Relaxed structures: K2TiRuO6

One point defect at a time was put into K2TiRuO6: O vacancy; Ti vacancy; B interstitial. The perfect cell has 40 atoms. Its lattice was held, and the atoms relaxed.

A neutral O vacancy in K2TiRuO6 (Fm-3m), 40-atom cell, relaxed in r2SCAN:
{"group": "P4mm", "cell": {"a": 7.753, "c": 7.753}, "sites": [["K", "4d", 0.245, 0.245, 0.2489], ["K", "4d", 0.2469, 0.2469, 0.7505], ["O", "1a", 0, 0, 0.2527], ["O", "1a", 0, 0, 0.7479], ["O", "1b", 0.5, 0.5, 0.7476], ["O", "2c", 0, 0.5, 0.2486], ["O", "2c", 0, 0.5, 0.7539], ["O", "4e", 0, 0.248, 0.5004], ["O", "4e", 0, 0.2539, 0.0001], ["O", "4f", 0.2532, 0.5, 0.0086], ["O", "4f", 0.2565, 0.5, 0.4928], ["Ru", "1a", 0, 0, 0.5002], ["Ru", "1b", 0.5, 0.5, 0.5133], ["Ru", "2c", 0, 0.5, 0.0012], ["Ti", "1a", 0, 0, 0.9992], ["Ti", "1b", 0.5, 0.5, 0.9777], ["Ti", "2c", 0, 0.5, 0.4973]]}

A neutral O vacancy in K2TiRuO6 (Fm-3m), 40-atom cell, relaxed in PBEsol:
{"group": "P4mm", "cell": {"a": 7.727, "c": 7.727}, "sites": [["K", "4d", 0.2447, 0.2447, 0.249], ["K", "4d", 0.2466, 0.2466, 0.7506], ["O", "1a", 0, 0, 0.2526], ["O", "1a", 0, 0, 0.7477], ["O", "1b", 0.5, 0.5, 0.7483], ["O", "2c", 0, 0.5, 0.2486], ["O", "2c", 0, 0.5, 0.7534], ["O", "4e", 0, 0.2479, 0.5004], ["O", "4e", 0, 0.2537, 0], ["O", "4f", 0.2527, 0.5, 0.0083], ["O", "4f", 0.2565, 0.5, 0.4926], ["Ru", "1a", 0, 0, 0.5003], ["Ru", "1b", 0.5, 0.5, 0.5146], ["Ru", "2c", 0, 0.5, 0.0011], ["Ti", "1a", 0, 0, 0.9993], ["Ti", "1b", 0.5, 0.5, 0.9793], ["Ti", "2c", 0, 0.5, 0.4975]]}

A neutral Ti vacancy in K2TiRuO6 (Fm-3m), 40-atom cell, relaxed in r2SCAN:
{"group": "R32", "cell": {"a": 10.965, "c": 13.429}, "sites": [["K", "6c", 0, 0, 0.2447], ["K", "18f", 0.0039, 0.5017, 0.7481], ["O", "18f", 0.0002, 0.2461, 0.2519], ["O", "18f", 0.0007, 0.7461, 0.2486], ["O", "18f", 0.0791, 0.1858, 0.9068], ["O", "18f", 0.0797, 0.1622, 0.419], ["Ru", "3b", 0, 0, 0.5], ["Ru", "9e", 0, 0.5142, 0.5], ["Ti", "9d", 0, 0.4833, 0]]}

A neutral Ti vacancy in K2TiRuO6 (Fm-3m), 40-atom cell, relaxed in PBEsol:
{"group": "R32", "cell": {"a": 10.928, "c": 13.384}, "sites": [["K", "6c", 0, 0, 0.2447], ["K", "18f", 0.0037, 0.5017, 0.7481], ["O", "18f", 0.0004, 0.2463, 0.7485], ["O", "18f", 0.0009, 0.7465, 0.2487], ["O", "18f", 0.0784, 0.1846, 0.9074], ["O", "18f", 0.0799, 0.1627, 0.4187], ["Ru", "3b", 0, 0, 0.5], ["Ru", "9e", 0, 0.5131, 0.5], ["Ti", "9d", 0, 0.4842, 0]]}

A neutral B interstitial in K2TiRuO6 (Fm-3m), 40-atom cell, relaxed in r2SCAN:
41
Lattice="0 7.7534 0 0 0 7.7534 7.7534 0 0" pbc="T T T"
Ru 3.877 0.063 0.006
Ru 0 3.896 0.013
Ti 3.877 3.871 0.028
Ti 0 7.723 0.002
O 0 1.972 0.053
O 3.877 1.935 0.208
K 1.896 1.932 1.934
K 5.857 1.932 1.934
O 0 3.892 1.908
O 3.877 4.096 1.865
K 1.889 5.817 1.867
K 5.864 5.817 1.867
O 3.877 7.585 1.876
O 0 7.735 1.935
Ru 3.877 3.954 3.726
Ti 3.877 7.601 3.693
O 0 1.917 3.833
O 3.877 1.928 3.786
O 1.996 3.887 3.832
O 5.757 3.887 3.832
O 0 5.817 3.831
Ru 0 7.715 3.833
O 1.937 7.726 3.839
O 5.816 7.726 3.839
Ti 0 3.877 3.861
O 3.877 5.818 3.992
B 3.877 1.914 5.163
O 3.877 0.657 5.704
O 3.877 3.181 5.709
O 0 3.921 5.802
K 1.888 5.821 5.792
K 5.865 5.821 5.792
O 0 7.697 5.76
K 1.563 1.934 5.877
K 6.19 1.934 5.877
O 3.877 5.889 7.492
O 1.963 0.03 7.709
O 5.79 0.03 7.709
O 1.945 3.891 7.708
O 5.808 3.891 7.708
O 0 5.807 7.746

A neutral B interstitial in K2TiRuO6 (Fm-3m), 40-atom cell, relaxed in PBEsol:
41
Lattice="0 7.7273 0 0 0 7.7273 7.7273 0 0" pbc="T T T"
Ru 3.864 0.062 0.007
O 0 1.962 0.049
Ru 0 3.885 0.01
Ti 3.864 3.862 0.027
O 3.864 1.936 0.204
K 1.887 1.926 1.926
K 5.841 1.926 1.926
O 0 3.878 1.901
O 3.864 4.078 1.865
K 1.879 5.797 1.86
K 5.849 5.797 1.86
O 3.864 7.554 1.865
O 0 7.709 1.925
Ru 3.864 3.94 3.717
Ti 3.864 7.574 3.684
O 0 1.904 3.819
O 3.864 1.921 3.772
Ti 0 3.866 3.843
O 1.982 3.874 3.818
O 5.745 3.874 3.818
O 0 5.799 3.819
Ru 0 7.691 3.819
O 1.933 7.698 3.826
O 5.794 7.698 3.826
O 3.864 5.79 3.98
B 3.864 1.907 5.155
O 3.864 0.645 5.698
O 3.864 3.184 5.69
O 0 7.674 5.744
O 0 3.907 5.787
K 1.877 5.802 5.774
K 5.851 5.802 5.774
K 1.556 1.929 5.855
K 6.172 1.929 5.855
O 3.864 5.865 7.47
O 1.96 0.032 7.681
O 5.768 0.032 7.681
O 1.934 3.879 7.682
O 5.793 3.879 7.682
O 0 5.789 7.72
Ti 0 7.702 7.725
